Relaxed structures: LaIr2Ga2

One point defect at a time was put into LaIr2Ga2: Ir-on-La antisite; Ir vacancy (4-fold site). The perfect cell has 30 atoms. Its lattice was held, and the atoms relaxed.

A neutral Ir-on-La antisite in LaIr2Ga2 (P4/nmm), 30-atom cell, relaxed in r2SCAN (VASP):
{"group": "Cmm2", "cell": {"a": 6.096, "b": 18.287, "c": 10.191}, "sites": [["Ga", "2a", 0, 0, 0.8795], ["Ga", "2b", 0, 0.5, 0.1343], ["Ga", "4c", 0.25, 0.25, 0.5027], ["Ga", "4e", 0, 0.1628, 0.131], ["Ga", "4e", 0, 0.3343, 0.8748], ["Ga", "8f", 0.2378, 0.0784, 0.4941], ["Ir", "2a", 0, 0, 0.1797], ["Ir", "2a", 0, 0, 0.6389], ["Ir", "2b", 0, 0.5, 0.3725], ["Ir", "4c", 0.25, 0.25, 0.004], ["Ir", "4e", 0, 0.1669, 0.3738], ["Ir", "4e", 0, 0.3387, 0.6245], ["Ir", "8f", 0.2486, 0.418, 0.0048], ["La", "2b", 0, 0.5, 0.7627], ["La", "4e", 0, 0.1669, 0.7634], ["La", "4e", 0, 0.3347, 0.2442]]}

A neutral Ir-on-La antisite in LaIr2Ga2 (P4/nmm), 30-atom cell, relaxed in PBEsol (VASP):
{"group": "Cmm2", "cell": {"a": 6.039, "b": 18.118, "c": 10.175}, "sites": [["Ga", "2a", 0, 0, 0.8789], ["Ga", "2b", 0, 0.5, 0.1354], ["Ga", "4c", 0.25, 0.25, 0.5029], ["Ga", "4e", 0, 0.1625, 0.1317], ["Ga", "4e", 0, 0.3341, 0.8733], ["Ga", "8f", 0.2384, 0.0786, 0.4945], ["Ir", "2a", 0, 0, 0.1804], ["Ir", "2a", 0, 0, 0.6402], ["Ir", "2b", 0, 0.5, 0.3717], ["Ir", "4c", 0.25, 0.25, 0.004], ["Ir", "4e", 0, 0.1669, 0.3727], ["Ir", "4e", 0, 0.3387, 0.6257], ["Ir", "8f", 0.2476, 0.4179, 0.0043], ["La", "2b", 0, 0.5, 0.7624], ["La", "4e", 0, 0.1667, 0.7631], ["La", "4e", 0, 0.3346, 0.2445]]}

A neutral Ir vacancy (4-fold site) in LaIr2Ga2 (P4/nmm), 30-atom cell, relaxed in r2SCAN (VASP):
{"group": "C222", "cell": {"a": 6.096, "b": 18.287, "c": 10.191}, "sites": [["Ga", "2c", 0, 0.5, 0.5], ["Ga", "2d", 0, 0, 0.5], ["Ga", "4h", 0, 0.1628, 0.5], ["Ga", "4h", 0, 0.3385, 0.5], ["Ga", "4k", 0.25, 0.25, 0.8692], ["Ga", "8l", 0.2329, 0.0815, 0.1112], ["Ir", "2b", 0, 0.5, 0], ["Ir", "4g", 0, 0.1717, 0], ["Ir", "4g", 0, 0.3334, 0], ["Ir", "4k", 0.25, 0.25, 0.6231], ["Ir", "8l", 0.2462, 0.0801, 0.3616], ["La", "4k", 0.25, 0.25, 0.2468], ["La", "8l", 0.2387, 0.4156, 0.7624]]}

A neutral Ir vacancy (4-fold site) in LaIr2Ga2 (P4/nmm), 30-atom cell, relaxed in PBEsol (VASP):
{"group": "C222", "cell": {"a": 6.039, "b": 18.118, "c": 10.175}, "sites": [["Ga", "2c", 0, 0.5, 0.5], ["Ga", "2d", 0, 0, 0.5], ["Ga", "4h", 0, 0.1618, 0.5], ["Ga", "4h", 0, 0.3395, 0.5], ["Ga", "4k", 0.25, 0.25, 0.8653], ["Ga", "8l", 0.2267, 0.0806, 0.1095], ["Ir", "2b", 0, 0.5, 0], ["Ir", "4g", 0, 0.1737, 0], ["Ir", "4g", 0, 0.3334, 0], ["Ir", "4k", 0.25, 0.25, 0.6218], ["Ir", "8l", 0.2455, 0.0796, 0.3587], ["La", "4k", 0.25, 0.25, 0.2481], ["La", "8l", 0.2347, 0.4157, 0.7622]]}
